Monoclinic Cs2SrZn2Se3S from first principles

This crystal was built from Cs2SrZn2Se4 (C2/m) by replacing 25% of the Se by S in an ordered pattern.

Structure relaxed by r2SCAN in our DFT code. Also run on that structure: G0W0@r2SCAN (VASP). Relaxed separately: PBEsol (our DFT code).

Computing times, on virtual CPUs of a shared AMD EPYC server
Method | k-points | One run
r2SCAN (our DFT code) | 6×3×6 | 1.9 min on 1 CPU
PBEsol (our DFT code) | 6×3×6 | 83 s on 1 CPU
mBJ (VASP) | 6×3×6 | not given
TASK (VASP) | 6×3×6 | not given
HSE06 (our DFT code) | 3×2×3 | 85 s on 1 CPU
G0W0@r2SCAN (VASP) | 3×2×3 | not given
evGW0@PBEsol (VASP) | 2×1×2 | not given
One run is the wall time to compute the 9-atom cell from scratch, at fixed geometry with those k-points, plus any analysis of its bands, orbitals and charges, which differs between methods.

The G0W0@r2SCAN gap is rough, as its basis and k-mesh aren't fully converged. The formation energy's elemental references include the S8 molecule.

Property | r2SCAN | G0W0@r2SCAN | PBEsol
Band gap (eV) | 2.33 | 3.38 | 1.80
Formation energy (eV/atom) | −1.425 | n/a | −1.217
Volume per atom (Å³) | 30.68 | n/a | 29.40
Mean static permittivity | 9.8 | n/a | 10.4
Bulk modulus (GPa) | n/a | n/a | 24
Harmonic-mean electron mass (m_e) | 0.287 | n/a | 0.246

In r2SCAN the gap is direct; the valence edge is mainly Se p. The self-consistent evGW0@PBEsol in the program VASP gives a band gap of 3.17 eV.

At 0 K, r2SCAN finds no imaginary vibration at the zone centre. Its r2SCAN energy of mixing from Cs2SrZn2Se4 and Cs2SrZn2S4 in the C2/m structure is +9 meV/atom.

data_Cs2SrZn2Se3S
_symmetry_space_group_name_H-M 'Cm'
_symmetry_Int_Tables_number 8
_cell_length_a 16.271
_cell_length_b 4.243
_cell_length_c 8.521
_cell_angle_alpha 90
_cell_angle_beta 110.15
_cell_angle_gamma 90
loop_
_atom_site_label
_atom_site_fract_x
_atom_site_fract_y
_atom_site_fract_z
Zn1 0.3273 0 0.0335
Zn2 0.673 0 0.9698
S1 0.2061 0 0.1348
Se1 0.7955 0 0.8516
Se2 0.472 0 0.2382
Se3 0.5276 0 0.7681
Sr1 0.0038 0 0.0058
Cs1 0.1299 0 0.5476
Cs2 0.8646 0 0.4508